Relaxed structures: SiSe2

Biaxial strain was applied to SiSe2 in the (100) plane. Positive strain is tensile. The atoms and the rest of the lattice relaxed, so that the only stress is the imposed one.

SiSe2 (Ibam), relaxed in PBE+D3 (GPAW):
{"group": "Ibam", "cell": {"a": 5.808, "b": 10.021, "c": 5.871}, "sites": [["Se", "8j", 0.2212, 0.1221, 0], ["Si", "4a", 0, 0, 0.25]]}

SiSe2 (Ibam), -1.5% biaxial strain in the (100) plane, relaxed in PBE+D3(BJ) (VASP):
{"group": "Ibam", "cell": {"a": 5.904, "b": 9.324, "c": 5.751}, "sites": [["Se", "8j", 0.2238, 0.1286, 0], ["Si", "4a", 0, 0, 0.25]]}

SiSe2 (Ibam), -1.5% biaxial strain in the (100) plane, relaxed in LDA (CP2K):
{"group": "Ibam", "cell": {"a": 6.021, "b": 8.956, "c": 5.74}, "sites": [["Se", "8j", 0.2189, 0.1307, 0], ["Si", "4a", 0, 0, 0.25]]}

SiSe2 (Ibam), -0.75% biaxial strain in the (100) plane, relaxed in PBE+D3(BJ) (VASP):
{"group": "Ibam", "cell": {"a": 5.878, "b": 9.395, "c": 5.794}, "sites": [["Se", "8j", 0.2236, 0.1276, 0], ["Si", "4a", 0, 0, 0.25]]}

SiSe2 (Ibam), -0.75% biaxial strain in the (100) plane, relaxed in LDA (CP2K):
{"group": "Ibam", "cell": {"a": 5.991, "b": 9.024, "c": 5.784}, "sites": [["Se", "8j", 0.2191, 0.1295, 0], ["Si", "4a", 0, 0, 0.25]]}

SiSe2 (Ibam), +0.75% biaxial strain in the (100) plane, relaxed in PBE+D3(BJ) (VASP):
{"group": "Ibam", "cell": {"a": 5.833, "b": 9.537, "c": 5.882}, "sites": [["Se", "8j", 0.2227, 0.1257, 0], ["Si", "4a", 0, 0, 0.25]]}

SiSe2 (Ibam), +0.75% biaxial strain in the (100) plane, relaxed in LDA (CP2K):
{"group": "Ibam", "cell": {"a": 5.936, "b": 9.161, "c": 5.872}, "sites": [["Se", "8j", 0.2191, 0.1273, 0], ["Si", "4a", 0, 0, 0.25]]}

SiSe2 (Ibam), +1.5% biaxial strain in the (100) plane, relaxed in PBE+D3(BJ) (VASP):
{"group": "Ibam", "cell": {"a": 5.808, "b": 9.608, "c": 5.926}, "sites": [["Se", "8j", 0.2225, 0.1247, 0], ["Si", "4a", 0, 0, 0.25]]}

SiSe2 (Ibam), +1.5% biaxial strain in the (100) plane, relaxed in PBE+D3 (GPAW):
{"group": "Ibam", "cell": {"a": 5.756, "b": 10.166, "c": 5.96}, "sites": [["Se", "8j", 0.2202, 0.1206, 0], ["Si", "4a", 0, 0, 0.25]]}

SiSe2 (Ibam), +1.5% biaxial strain in the (100) plane, relaxed in r2SCAN+D3(BJ) (GPAW):
{"group": "Ibam", "cell": {"a": 5.87, "b": 9.751, "c": 5.931}, "sites": [["Se", "8j", 0.2166, 0.1225, 0], ["Si", "4a", 0, 0, 0.25]]}

SiSe2 (Ibam), +1.5% biaxial strain in the (100) plane, relaxed in LDA (CP2K):
{"group": "Ibam", "cell": {"a": 5.909, "b": 9.229, "c": 5.915}, "sites": [["Se", "8j", 0.2191, 0.1262, 0], ["Si", "4a", 0, 0, 0.25]]}

SiSe2 (Ibam), +1.5% biaxial strain in the (100) plane, other dimensions held, relaxed in PBE+D3(BJ) (VASP):
{"group": "Ibam", "cell": {"a": 5.855, "b": 9.608, "c": 5.926}, "sites": [["Se", "8j", 0.2209, 0.1246, 0], ["Si", "4a", 0, 0, 0.25]]}

SiSe2 (Ibam), +1.5% biaxial strain in the (100) plane, other dimensions held, relaxed in LDA (CP2K):
{"group": "Ibam", "cell": {"a": 5.963, "b": 9.229, "c": 5.915}, "sites": [["Se", "8j", 0.2171, 0.1262, 0], ["Si", "4a", 0, 0, 0.25]]}
